Relaxed structures: InAl3P4

In InAl3P4, one Al atom in 18 (site 3 of 3) was replaced by Mg or Ga. All runs used one cell of 48 atoms, in which the atoms and the lattice relaxed.

InAl3P4 (Cm), relaxed in r2SCAN:
{"group": "Cm", "cell": {"a": 14.628, "b": 3.937, "c": 6.821, "beta": 117.66}, "sites": [["Al", "2a", 0, 0.5, 0.8349], ["Al", "2a", 0.2468, 0, 0.9139], ["Al", "2a", 0.253, 0.5, 0.4192], ["In", "2a", 0.0013, 0, 0.3331], ["P", "2a", 0.1864, 0.5, 0.0219], ["P", "2a", 0.1963, 0, 0.5278], ["P", "2a", 0.4292, 0, 0.0813], ["P", "2a", 0.437, 0.5, 0.6179]]}

InAl3P4 (Cm), relaxed in PBEsol:
{"group": "Cm", "cell": {"a": 14.584, "b": 3.931, "c": 6.802, "beta": 117.68}, "sites": [["Al", "2a", 0.0001, 0.5, 0.8348], ["Al", "2a", 0.2464, 0, 0.9139], ["Al", "2a", 0.253, 0.5, 0.419], ["In", "2a", 0.0014, 0, 0.333], ["P", "2a", 0.1863, 0.5, 0.022], ["P", "2a", 0.1964, 0, 0.5277], ["P", "2a", 0.4293, 0, 0.0819], ["P", "2a", 0.4372, 0.5, 0.6178]]}

InAl3P4 (Cm), relaxed in r2SCAN+D3(BJ)-ATM:
{"group": "Cm", "cell": {"a": 14.579, "b": 3.924, "c": 6.797, "beta": 117.66}, "sites": [["Al", "2a", 0.0001, 0.5, 0.8349], ["Al", "2a", 0.2467, 0, 0.9139], ["Al", "2a", 0.2531, 0.5, 0.4191], ["In", "2a", 0.0014, 0, 0.3332], ["P", "2a", 0.1863, 0.5, 0.0219], ["P", "2a", 0.1964, 0, 0.5278], ["P", "2a", 0.4291, 0, 0.0812], ["P", "2a", 0.437, 0.5, 0.618]]}

InAl3P4 (Cm), relaxed in HISS:
{"group": "Cm", "cell": {"a": 14.562, "b": 3.92, "c": 6.792, "beta": 117.7}, "sites": [["Al", "2a", 0.2469, 0, 0.914], ["Al", "2a", 0.2529, 0.5, 0.4192], ["Al", "2a", 0.4999, 0, 0.8347], ["In", "2a", 0.0011, 0, 0.3329], ["P", "2a", 0.1865, 0.5, 0.022], ["P", "2a", 0.1959, 0, 0.5275], ["P", "2a", 0.4297, 0, 0.0825], ["P", "2a", 0.4371, 0.5, 0.6171]]}

Mg substituting for Al (site 3 of 3) in InAl3P4 (Cm), 1 in 18, relaxed in r2SCAN:
48
Lattice="-7.3533 -5.9074 0.008 7.3533 -5.9074 -0.008 0.9349 -5.9074 12.0926" pbc="T T T"
Al -3.914 -7.867 0.51
Al 3.44 -5.917 0.502
Mg -3.953 -3.938 0.554
Al -0.545 -9.846 1.038
Al -0.495 -5.899 1.013
Al -0.495 -1.977 1.013
P -1.76 -7.859 1.543
P 5.594 -5.925 1.535
P -1.658 -3.938 1.574
P -5.709 -7.855 2.132
P 1.644 -5.929 2.124
P 1.504 -9.846 2.223
Al 1.743 -11.801 3.531
Al 1.743 -7.891 3.531
Al 1.769 -3.938 3.481
In -2.13 -11.824 4.04
In -2.13 -7.868 4.04
In -2.106 -3.938 4.03
P -3.532 -9.846 4.694
P 3.817 -7.889 4.697
P -3.536 -5.895 4.705
P 0.131 -3.938 5.22
P 0.095 -11.831 5.253
P 0.095 -7.861 5.253
Al 0.234 -13.8 6.571
Al 0.221 -9.846 6.575
Al 0.234 -5.891 6.571
Al 3.623 -11.81 7.044
Al -3.731 -9.846 7.045
Al 3.623 -7.882 7.044
P 2.396 -13.784 7.58
P 2.389 -9.846 7.594
P 2.396 -5.907 7.58
P -1.579 -13.807 8.157
P -1.594 -9.846 8.17
P -1.579 -5.885 8.157
Al -1.454 -11.838 9.539
Al -1.454 -7.853 9.539
Al 5.919 -9.846 9.565
In 2.024 -13.767 10.081
In 2.02 -9.846 10.095
In 2.024 -5.924 10.081
P 0.595 -11.812 10.745
P 0.595 -7.879 10.745
P 0.622 -15.753 10.766
P 4.254 -13.702 11.197
P -3.099 -11.897 11.205
P 4.254 -9.846 11.279

Mg substituting for Al (site 3 of 3) in InAl3P4 (Cm), 1 in 18, relaxed in PBEsol:
48
Lattice="-7.3288 -5.8964 0.0099 7.3288 -5.8964 -0.0099 0.9286 -5.8964 12.058" pbc="T T T"
Al -3.902 -7.85 0.509
Al 3.427 -5.908 0.499
Mg -3.942 -3.931 0.559
Al -0.546 -9.827 1.035
Al -0.491 -5.889 1.011
Al -0.491 -1.973 1.011
P -1.753 -7.843 1.542
P 5.576 -5.915 1.532
P -1.652 -3.931 1.572
P -5.688 -7.838 2.127
P 1.641 -5.921 2.117
P 1.499 -9.827 2.218
Al 1.734 -11.78 3.52
Al 1.734 -7.875 3.52
Al 1.758 -3.931 3.461
In -2.125 -11.801 4.029
In -2.125 -7.854 4.029
In -2.098 -3.931 4.021
P -3.522 -9.827 4.677
P 3.807 -7.875 4.681
P -3.521 -5.883 4.691
P 0.091 -11.81 5.24
P 0.091 -7.845 5.24
P 0.131 -3.931 5.204
Al 0.23 -13.776 6.554
Al 0.217 -9.827 6.556
Al 0.23 -5.879 6.554
Al 3.61 -11.787 7.024
Al -3.721 -9.827 7.025
Al 3.61 -7.868 7.024
P 2.388 -13.759 7.561
P 2.379 -9.827 7.576
P 2.388 -5.896 7.561
P -1.576 -13.783 8.135
P -1.59 -9.827 8.146
P -1.576 -5.871 8.135
Al -1.454 -11.816 9.505
Al 5.894 -9.827 9.537
Al -1.454 -7.838 9.505
In 2.013 -13.74 10.052
In 2.009 -9.827 10.068
In 2.013 -5.915 10.052
P 0.622 -15.724 10.734
P 0.592 -11.79 10.711
P 0.592 -7.865 10.711
P 4.237 -13.682 11.166
P -3.092 -11.869 11.176
P 4.235 -9.827 11.249

Mg substituting for Al (site 3 of 3) in InAl3P4 (Cm), 1 in 18, relaxed in r2SCAN+D3(BJ)-ATM:
48
Lattice="-7.3292 -5.886 0.0076 7.3292 -5.886 -0.0076 0.9325 -5.886 12.0505" pbc="T T T"
Al -3.901 -7.837 0.509
Al 3.428 -5.897 0.501
Mg -3.941 -3.924 0.554
Al -0.543 -9.81 1.035
Al -0.493 -5.878 1.01
Al -0.493 -1.97 1.01
P -1.754 -7.831 1.537
P 5.575 -5.903 1.53
P -1.654 -3.924 1.567
P -5.69 -7.826 2.124
P 1.639 -5.908 2.117
P 1.5 -9.81 2.215
Al 1.738 -11.758 3.518
Al 1.738 -7.862 3.518
Al 1.763 -3.924 3.467
In -2.122 -11.781 4.026
In -2.122 -7.839 4.026
In -2.098 -3.924 4.016
P -3.522 -9.81 4.677
P 3.804 -7.86 4.681
P -3.525 -5.874 4.689
P 0.095 -11.788 5.235
P 0.095 -7.832 5.235
P 0.132 -3.924 5.201
Al 0.233 -13.751 6.549
Al 0.233 -5.869 6.549
Al 0.221 -9.81 6.553
Al 3.613 -11.767 7.02
Al -3.718 -9.81 7.02
Al 3.613 -7.853 7.02
P 2.389 -13.735 7.553
P 2.381 -9.81 7.568
P 2.389 -5.885 7.553
P -1.574 -13.757 8.128
P -1.588 -9.81 8.141
P -1.574 -5.863 8.128
Al -1.449 -11.795 9.504
Al 5.898 -9.81 9.532
Al -1.449 -7.826 9.504
In 2.019 -13.718 10.046
In -5.31 -11.788 10.054
In 2.015 -9.81 10.061
P 0.619 -15.696 10.728
P 0.593 -11.769 10.706
P 0.593 -7.851 10.706
P 4.241 -13.655 11.16
P -3.088 -11.851 11.167
P 4.241 -9.81 11.242

Mg substituting for Al (site 3 of 3) in InAl3P4 (Cm), 1 in 18, relaxed in HSE06:
48
Lattice="-7.3598 -5.8865 0.0056 7.3598 -5.8865 -0.0056 0.9397 -5.8865 12.0958" pbc="T T T"
Al -3.913 -7.836 0.511
Al 3.447 -5.899 0.505
Mg -3.947 -3.924 0.557
Al -0.544 -9.811 1.041
Al -0.489 -5.877 1.02
Al -0.489 -1.972 1.02
P -1.763 -7.83 1.545
P 5.597 -5.905 1.539
P -1.66 -3.924 1.576
P -5.709 -7.826 2.129
P 1.651 -5.91 2.123
P 1.508 -9.811 2.218
Al 1.745 -11.758 3.535
Al 1.745 -7.864 3.535
Al 1.77 -3.924 3.483
In -2.127 -11.782 4.039
In -2.127 -7.84 4.039
In -2.099 -3.924 4.031
P -3.538 -9.811 4.694
P 3.818 -7.862 4.702
P -3.542 -5.873 4.707
P 0.092 -11.788 5.25
P 0.092 -7.834 5.25
P 0.129 -3.924 5.218
Al 0.239 -13.752 6.573
Al 0.224 -9.811 6.578
Al 0.239 -5.87 6.573
Al 3.635 -11.767 7.046
Al -3.727 -9.811 7.043
Al 3.635 -7.855 7.046
P 2.397 -13.735 7.583
P 2.39 -9.811 7.6
P 2.397 -5.887 7.583
P -1.576 -13.758 8.155
P -1.591 -9.811 8.168
P -1.576 -5.864 8.155
Al -1.456 -11.796 9.544
Al -1.456 -7.826 9.544
Al 5.923 -9.811 9.572
In 2.033 -13.716 10.08
In 2.031 -9.811 10.098
In 2.033 -5.906 10.08
P 0.618 -15.697 10.769
P 0.592 -11.768 10.752
P 0.592 -7.853 10.752
P 4.253 -13.653 11.195
P -3.107 -11.855 11.2
P 4.258 -9.811 11.28

Ga substituting for Al (site 3 of 3) in InAl3P4 (Cm), 1 in 18, relaxed in r2SCAN:
48
Lattice="-7.3268 -5.9044 -0.0038 7.3268 -5.9044 0.0038 0.951 -5.9044 12.0608" pbc="T T T"
Al -3.896 -7.871 0.523
Al 3.431 -5.906 0.527
Ga -3.888 -3.936 0.524
Al -0.524 -9.841 0.993
Al -0.527 -5.906 0.995
Al -0.527 -1.967 0.995
P -1.74 -7.874 1.543
P 5.587 -5.903 1.547
P -1.736 -3.936 1.548
P 1.616 -9.841 2.114
P -5.715 -7.873 2.113
P 1.612 -5.904 2.116
Al 1.771 -11.809 3.494
Al 1.771 -7.873 3.494
Al 1.768 -3.936 3.497
In -2.115 -11.809 4.036
In 5.211 -9.841 4.041
In -2.115 -7.873 4.036
P -3.515 -9.841 4.685
P 3.812 -7.872 4.688
P -3.514 -5.905 4.684
P 0.121 -11.808 5.214
P 0.121 -7.874 5.214
P 0.119 -3.936 5.217
Al 0.242 -13.776 6.554
Al 0.243 -9.841 6.554
Al 0.242 -5.906 6.554
Al 3.612 -11.809 7.028
Al -3.716 -9.841 7.025
Al 3.612 -7.872 7.028
P 2.398 -13.777 7.575
P 2.398 -9.841 7.575
P 2.398 -5.905 7.575
P -1.577 -13.776 8.146
P -1.576 -9.841 8.144
P -1.577 -5.906 8.146
Al -1.42 -11.806 9.526
Al 5.907 -9.841 9.527
Al -1.42 -7.875 9.526
In 2.023 -13.778 10.069
In -5.304 -11.808 10.065
In 2.023 -9.841 10.068
P 0.623 -15.745 10.715
P 0.623 -11.808 10.716
P 0.623 -7.873 10.716
P 4.257 -13.778 11.248
P -3.07 -11.808 11.244
P 4.259 -9.841 11.248

Ga substituting for Al (site 3 of 3) in InAl3P4 (Cm), 1 in 18, relaxed in PBEsol:
48
Lattice="-7.3033 -5.8939 -0.003 7.3033 -5.8939 0.003 0.9467 -5.8939 12.0263" pbc="T T T"
Al -3.884 -7.857 0.523
Al 3.419 -5.895 0.526
Ga -3.874 -3.929 0.524
Al -0.521 -9.823 0.991
Al -0.526 -5.895 0.993
Al -0.526 -1.964 0.993
P -1.733 -7.86 1.542
P 5.57 -5.892 1.545
P -1.731 -3.929 1.547
P 1.614 -9.823 2.104
P -5.697 -7.86 2.106
P 1.606 -5.893 2.109
Al 1.762 -11.787 3.478
Al 1.762 -7.859 3.478
Al 1.759 -3.929 3.483
In -2.108 -11.787 4.027
In 5.194 -9.823 4.031
In -2.108 -7.859 4.027
P -3.502 -9.823 4.669
P 3.801 -7.858 4.671
P -3.502 -5.895 4.668
P 0.12 -11.786 5.199
P 0.12 -7.86 5.199
P 0.118 -3.929 5.203
Al 0.24 -13.751 6.537
Al 0.241 -9.823 6.536
Al 0.24 -5.896 6.537
Al 3.599 -11.788 7.008
Al -3.705 -9.823 7.006
Al 3.599 -7.858 7.008
P 2.39 -13.752 7.558
P 2.391 -9.823 7.557
P 2.39 -5.894 7.558
P -1.573 -13.751 8.122
P -1.572 -9.823 8.12
P -1.573 -5.896 8.122
Al -1.42 -11.785 9.495
Al 5.883 -9.823 9.495
Al -1.42 -7.861 9.495
In 2.016 -13.753 10.043
In -5.287 -11.787 10.039
In 2.016 -9.823 10.041
P 0.621 -15.717 10.681
P 0.622 -11.787 10.683
P 0.622 -7.859 10.683
P 4.242 -13.756 11.218
P -3.061 -11.784 11.215
P 4.244 -9.823 11.215

Ga substituting for Al (site 3 of 3) in InAl3P4 (Cm), 1 in 18, relaxed in r2SCAN+D3(BJ)-ATM:
48
Lattice="-7.3023 -5.884 -0.0044 7.3023 -5.884 0.0044 0.9489 -5.884 12.0191" pbc="T T T"
Al -3.883 -7.844 0.522
Al 3.419 -5.885 0.526
Ga -3.875 -3.923 0.522
Al -0.521 -9.807 0.99
Al -0.525 -5.885 0.992
Al -0.525 -1.96 0.992
P -1.734 -7.846 1.537
P 5.569 -5.883 1.542
P -1.73 -3.923 1.542
P 1.611 -9.807 2.106
P -5.696 -7.846 2.104
P 1.606 -5.883 2.109
Al 1.764 -11.768 3.48
Al 1.764 -7.846 3.48
Al 1.762 -3.923 3.484
In -2.106 -11.768 4.022
In 5.195 -9.807 4.028
In -2.106 -7.846 4.022
P -3.504 -9.807 4.668
P 3.799 -7.845 4.672
P -3.503 -5.885 4.667
P 0.122 -11.767 5.196
P 0.122 -7.846 5.196
P 0.12 -3.923 5.2
Al 0.242 -13.728 6.532
Al 0.243 -9.807 6.532
Al 0.242 -5.885 6.532
Al 3.601 -11.768 7.004
Al -3.702 -9.807 7
Al 3.601 -7.845 7.004
P 2.39 -13.729 7.549
P 2.391 -9.807 7.549
P 2.39 -5.884 7.549
P -1.571 -13.728 8.117
P -1.571 -9.807 8.115
P -1.571 -5.885 8.117
Al -1.415 -11.766 9.491
Al 5.887 -9.807 9.494
Al -1.415 -7.848 9.491
In 2.018 -13.73 10.035
In -5.284 -11.767 10.03
In 2.019 -9.807 10.034
P 0.621 -15.691 10.678
P 0.621 -11.768 10.678
P 0.621 -7.846 10.678
P 4.244 -13.731 11.21
P -3.058 -11.766 11.206
P 4.246 -9.807 11.209

Ga substituting for Al (site 3 of 3) in InAl3P4 (Cm), 1 in 18, relaxed in HISS:
48
Lattice="-7.2908 -5.8776 -0.0025 7.2908 -5.8776 0.0025 0.9442 -5.8776 12.0102" pbc="T T T"
Al -3.878 -7.835 0.52
Al 3.413 -5.879 0.523
Ga -3.871 -3.918 0.52
Al -0.522 -9.796 0.989
Al -0.526 -5.878 0.99
Al -0.526 -1.959 0.99
P -1.733 -7.838 1.543
P 5.558 -5.877 1.546
P -1.733 -3.918 1.547
P 1.61 -9.796 2.103
P -5.687 -7.838 2.105
P 1.604 -5.877 2.108
Al 1.763 -11.755 3.479
Al 1.763 -7.837 3.479
Al 1.76 -3.918 3.483
In -2.106 -11.755 4.019
In 5.184 -9.796 4.023
In -2.106 -7.837 4.019
P -3.49 -9.796 4.665
P 3.801 -7.836 4.666
P -3.49 -5.878 4.664
P 0.115 -11.754 5.188
P 0.115 -7.838 5.188
P 0.114 -3.918 5.192
Al 0.239 -13.713 6.525
Al 0.24 -9.796 6.525
Al 0.239 -5.879 6.525
Al 3.592 -11.756 6.997
Al -3.7 -9.796 6.995
Al 3.592 -7.836 6.997
P 2.383 -13.714 7.55
P 2.383 -9.796 7.549
P 2.383 -5.878 7.55
P -1.57 -13.713 8.112
P -1.569 -9.796 8.111
P -1.57 -5.879 8.112
Al -1.414 -11.753 9.487
Al 5.877 -9.796 9.487
Al -1.414 -7.839 9.487
In 2.01 -13.715 10.026
In -5.281 -11.754 10.023
In 2.01 -9.796 10.025
P 0.626 -15.674 10.669
P 0.626 -11.755 10.67
P 0.626 -7.837 10.67
P 4.229 -13.717 11.198
P -3.061 -11.752 11.195
P 4.231 -9.796 11.196

Ga substituting for Al (site 3 of 3) in InAl3P4 (Cm), 1 in 18, relaxed in HSE06:
48
Lattice="-7.32 -5.9016 -0.0004 7.32 -5.9016 0.0004 0.9445 -5.9016 12.0584" pbc="T T T"
Al -3.892 -7.868 0.524
Al 3.428 -5.902 0.524
Ga -3.884 -3.934 0.524
Al -0.526 -9.836 0.993
Al -0.527 -5.903 0.994
Al -0.527 -1.966 0.994
P -1.739 -7.869 1.548
P 5.581 -5.901 1.548
P -1.732 -3.934 1.554
P 1.612 -9.836 2.114
P -5.709 -7.869 2.114
P 1.611 -5.901 2.114
Al 1.766 -11.803 3.492
Al 1.766 -7.869 3.492
Al 1.764 -3.934 3.494
In -2.116 -11.803 4.037
In 5.204 -9.836 4.04
In -2.116 -7.869 4.037
P -3.512 -9.836 4.685
P 3.809 -7.868 4.686
P -3.511 -5.902 4.685
P 0.118 -11.802 5.213
P 0.118 -7.87 5.213
P 0.118 -3.934 5.215
Al 0.24 -13.77 6.553
Al 0.24 -9.836 6.552
Al 0.24 -5.902 6.553
Al 3.604 -11.803 7.024
Al -3.717 -9.836 7.024
Al 3.604 -7.869 7.024
P 2.392 -13.77 7.577
P 2.393 -9.836 7.577
P 2.392 -5.902 7.577
P -1.578 -13.77 8.143
P -1.578 -9.836 8.142
P -1.578 -5.902 8.143
Al -1.425 -11.802 9.522
Al 5.896 -9.836 9.522
Al -1.425 -7.87 9.522
In 2.014 -13.771 10.066
In -5.306 -11.803 10.066
In 2.015 -9.836 10.066
P 0.62 -15.738 10.714
P 0.619 -11.802 10.714
P 0.619 -7.87 10.714
P 4.247 -13.769 11.241
P -3.073 -11.805 11.241
P 4.25 -9.836 11.243
